Relaxed structures: ZnGa3Al12

One point defect at a time was put into ZnGa3Al12: Al vacancy (site 2 of 5); Al vacancy (site 4 of 5); Ga vacancy (site 2 of 2). The perfect cell has 32 atoms. Its lattice was held, and the atoms relaxed.

ZnGa3Al12 (P4/mmm), relaxed in r2SCAN:
{"group": "P4/mmm", "cell": {"a": 4.033, "c": 15.776}, "sites": [["Al", "1c", 0.5, 0.5, 0], ["Al", "1d", 0.5, 0.5, 0.5], ["Al", "2h", 0.5, 0.5, 0.2494], ["Al", "4i", 0, 0.5, 0.1227], ["Al", "4i", 0, 0.5, 0.3754], ["Ga", "1b", 0, 0, 0.5], ["Ga", "2g", 0, 0, 0.2503], ["Zn", "1a", 0, 0, 0]]}

ZnGa3Al12 (P4/mmm), relaxed in PBEsol:
{"group": "P4/mmm", "cell": {"a": 4.055, "c": 15.797}, "sites": [["Al", "1c", 0.5, 0.5, 0], ["Al", "1d", 0.5, 0.5, 0.5], ["Al", "2h", 0.5, 0.5, 0.2493], ["Al", "4i", 0, 0.5, 0.1225], ["Al", "4i", 0, 0.5, 0.3751], ["Ga", "1b", 0, 0, 0.5], ["Ga", "2g", 0, 0, 0.2498], ["Zn", "1a", 0, 0, 0]]}

ZnGa3Al12 (P4/mmm), relaxed in r2SCAN+SOC:
{"group": "P4/mmm", "cell": {"a": 4.033, "c": 15.778}, "sites": [["Al", "1c", 0.5, 0.5, 0], ["Al", "1d", 0.5, 0.5, 0.5], ["Al", "2h", 0.5, 0.5, 0.2494], ["Al", "4i", 0, 0.5, 0.1227], ["Al", "4i", 0, 0.5, 0.3753], ["Ga", "1b", 0, 0, 0.5], ["Ga", "2g", 0, 0, 0.2503], ["Zn", "1a", 0, 0, 0]]}

A neutral Al vacancy (site 2 of 5) in ZnGa3Al12 (P4/mmm), 32-atom cell, relaxed in r2SCAN:
{"group": "I4/mmm", "cell": {"a": 5.704, "c": 31.551}, "sites": [["Al", "2a", 0, 0, 0], ["Al", "4e", 0, 0, 0.1226], ["Al", "4e", 0, 0, 0.2506], ["Al", "4e", 0, 0, 0.3752], ["Al", "16m", 0.2442, 0.2442, 0.4404], ["Al", "16m", 0.2485, 0.2485, 0.1883], ["Ga", "4c", 0, 0.5, 0], ["Ga", "8g", 0, 0.5, 0.1243], ["Zn", "4d", 0, 0.5, 0.25]]}

A neutral Al vacancy (site 2 of 5) in ZnGa3Al12 (P4/mmm), 32-atom cell, relaxed in PBEsol:
{"group": "I4/mmm", "cell": {"a": 5.735, "c": 31.594}, "sites": [["Al", "2a", 0, 0, 0], ["Al", "4e", 0, 0, 0.1223], ["Al", "4e", 0, 0, 0.2507], ["Al", "4e", 0, 0, 0.3751], ["Al", "16m", 0.2434, 0.2434, 0.4405], ["Al", "16m", 0.2483, 0.2483, 0.1883], ["Ga", "4c", 0, 0.5, 0], ["Ga", "8g", 0, 0.5, 0.1242], ["Zn", "4d", 0, 0.5, 0.25]]}

A neutral Al vacancy (site 2 of 5) in ZnGa3Al12 (P4/mmm), 32-atom cell, relaxed in r2SCAN+SOC:
{"group": "I4/mmm", "cell": {"a": 5.703, "c": 31.557}, "sites": [["Al", "2a", 0, 0, 0], ["Al", "4e", 0, 0, 0.1225], ["Al", "4e", 0, 0, 0.2506], ["Al", "4e", 0, 0, 0.3752], ["Al", "16m", 0.2443, 0.2443, 0.4404], ["Al", "16m", 0.2485, 0.2485, 0.1883], ["Ga", "4c", 0, 0.5, 0], ["Ga", "8g", 0, 0.5, 0.1243], ["Zn", "4d", 0, 0.5, 0.25]]}

A neutral Al vacancy (site 4 of 5) in ZnGa3Al12 (P4/mmm), 32-atom cell, relaxed in r2SCAN:
31
Lattice="-4.0334 4.0334 0 -4.0334 -4.0334 0 4.0334 0 15.7756" pbc="T T T"
Zn -4.033 -3.984 0.066
Al -5.944 -2.017 0.088
Al -2.123 -2.017 0.088
Zn -4.033 -0.05 0.066
Al -6.05 0 1.923
Al -2.017 0 1.923
Al -4.033 2.017 1.902
Al -2.078 -2.017 3.834
Ga -4.033 -0.057 3.831
Ga 0 0.057 3.831
Al -1.955 2.017 3.834
Al -4.033 2.017 5.772
Al -4.033 -2.017 5.907
Al -6.05 0 5.864
Al -2.017 0 5.864
Al -1.988 -2.017 7.862
Ga -4.033 0.021 7.867
Ga 0 -0.021 7.867
Al -2.045 2.017 7.862
Al 0 2.017 9.838
Al 0 -2.017 9.907
Al -2.017 0 9.872
Al 2.017 0 9.872
Al -2.047 -2.017 11.888
Ga -4.033 -0.025 11.873
Ga 0 0.025 11.873
Al -1.986 2.017 11.888
Al 0 -2.017 13.844
Al -2.017 0 13.909
Al 2.017 0 13.909
Al 0 2.017 14.008

A neutral Al vacancy (site 4 of 5) in ZnGa3Al12 (P4/mmm), 32-atom cell, relaxed in PBEsol:
31
Lattice="-4.0554 4.0554 0 -4.0554 -4.0554 0 4.0554 0 15.7972" pbc="T T T"
Zn -4.055 -3.997 0.079
Al -5.948 -2.028 0.103
Al -2.163 -2.028 0.103
Zn -4.055 -0.058 0.079
Al -6.083 0 1.922
Al -2.028 0 1.922
Al -4.055 2.028 1.892
Al -2.098 -2.028 3.823
Ga -4.055 -0.064 3.819
Ga 0 0.064 3.819
Al -1.958 2.028 3.823
Al -4.055 2.028 5.759
Al -4.055 -2.028 5.912
Al -6.083 0 5.86
Al -2.028 0 5.86
Al -1.993 -2.028 7.869
Ga -4.055 0.025 7.874
Ga 0 -0.025 7.874
Al -2.063 2.028 7.869
Al 0 2.028 9.844
Al 0 -2.028 9.931
Al -2.028 0 9.886
Al 2.028 0 9.886
Al -2.069 -2.028 11.911
Ga -4.055 -0.031 11.9
Ga 0 0.031 11.9
Al -1.987 2.028 11.911
Al 0 -2.028 13.851
Al -2.028 0 13.942
Al 2.028 0 13.942
Al 0 2.028 14.063

A neutral Al vacancy (site 4 of 5) in ZnGa3Al12 (P4/mmm), 32-atom cell, relaxed in r2SCAN+SOC:
31
Lattice="-4.0325 4.0325 0 -4.0325 -4.0325 0 4.0325 0 15.7784" pbc="T T T"
Zn -4.033 -3.983 0.065
Al -5.943 -2.016 0.088
Al -2.122 -2.016 0.088
Zn -4.033 -0.049 0.065
Al -6.049 0 1.924
Al -2.016 0 1.924
Al -4.033 2.016 1.903
Al -2.079 -2.016 3.835
Ga -4.033 -0.056 3.833
Ga 0 0.056 3.833
Al -1.954 2.016 3.835
Al -4.033 2.016 5.775
Al -4.033 -2.016 5.909
Al -6.049 0 5.866
Al -2.016 0 5.866
Al -1.988 -2.016 7.864
Ga -4.033 0.02 7.869
Ga 0 -0.02 7.869
Al -2.044 2.016 7.864
Al 0 2.016 9.839
Al 0 -2.016 9.907
Al -2.016 0 9.873
Al 2.016 0 9.873
Al -2.046 -2.016 11.889
Ga -4.033 -0.024 11.874
Ga 0 0.024 11.874
Al -1.986 2.016 11.889
Al 0 -2.016 13.847
Al -2.016 0 13.91
Al 2.016 0 13.91
Al 0 2.016 14.008

A neutral Ga vacancy (site 2 of 2) in ZnGa3Al12 (P4/mmm), 32-atom cell, relaxed in r2SCAN:
{"group": "I4mm", "cell": {"a": 5.704, "c": 31.551}, "sites": [["Al", "4b", 0, 0.5, 0.0013], ["Al", "4b", 0, 0.5, 0.124], ["Al", "4b", 0, 0.5, 0.2488], ["Al", "4b", 0, 0.5, 0.3758], ["Al", "8c", 0.2429, 0.2429, 0.1843], ["Al", "8c", 0.2444, 0.2444, 0.0636], ["Al", "8c", 0.2483, 0.2483, 0.8122], ["Al", "8c", 0.2485, 0.2485, 0.4397], ["Ga", "2a", 0, 0, 0.2505], ["Ga", "2a", 0, 0, 0.3746], ["Ga", "2a", 0, 0, 0.6247], ["Ga", "2a", 0, 0, 0.7467], ["Ga", "2a", 0, 0, 0.876], ["Zn", "2a", 0, 0, 0.0001], ["Zn", "2a", 0, 0, 0.5034]]}

A neutral Ga vacancy (site 2 of 2) in ZnGa3Al12 (P4/mmm), 32-atom cell, relaxed in PBEsol:
{"group": "I4mm", "cell": {"a": 5.735, "c": 31.594}, "sites": [["Al", "4b", 0, 0.5, 0.0015], ["Al", "4b", 0, 0.5, 0.1238], ["Al", "4b", 0, 0.5, 0.2487], ["Al", "4b", 0, 0.5, 0.3759], ["Al", "8c", 0.2425, 0.2425, 0.184], ["Al", "8c", 0.2435, 0.2435, 0.0637], ["Al", "8c", 0.2478, 0.2478, 0.8122], ["Al", "8c", 0.248, 0.248, 0.4399], ["Ga", "2a", 0, 0, 0.2503], ["Ga", "2a", 0, 0, 0.3746], ["Ga", "2a", 0, 0, 0.6244], ["Ga", "2a", 0, 0, 0.7462], ["Ga", "2a", 0, 0, 0.8763], ["Zn", "2a", 0, 0, 0.0001], ["Zn", "2a", 0, 0, 0.504]]}

A neutral Ga vacancy (site 2 of 2) in ZnGa3Al12 (P4/mmm), 32-atom cell, relaxed in r2SCAN+SOC:
{"group": "I4mm", "cell": {"a": 5.703, "c": 31.557}, "sites": [["Al", "4b", 0, 0.5, 0.0013], ["Al", "4b", 0, 0.5, 0.124], ["Al", "4b", 0, 0.5, 0.2488], ["Al", "4b", 0, 0.5, 0.3758], ["Al", "8c", 0.243, 0.243, 0.1844], ["Al", "8c", 0.2443, 0.2443, 0.0636], ["Al", "8c", 0.2484, 0.2484, 0.8122], ["Al", "8c", 0.2485, 0.2485, 0.4397], ["Ga", "2a", 0, 0, 0.2504], ["Ga", "2a", 0, 0, 0.3746], ["Ga", "2a", 0, 0, 0.6246], ["Ga", "2a", 0, 0, 0.7467], ["Ga", "2a", 0, 0, 0.8759], ["Zn", "2a", 0, 0, 0.0001], ["Zn", "2a", 0, 0, 0.5034]]}
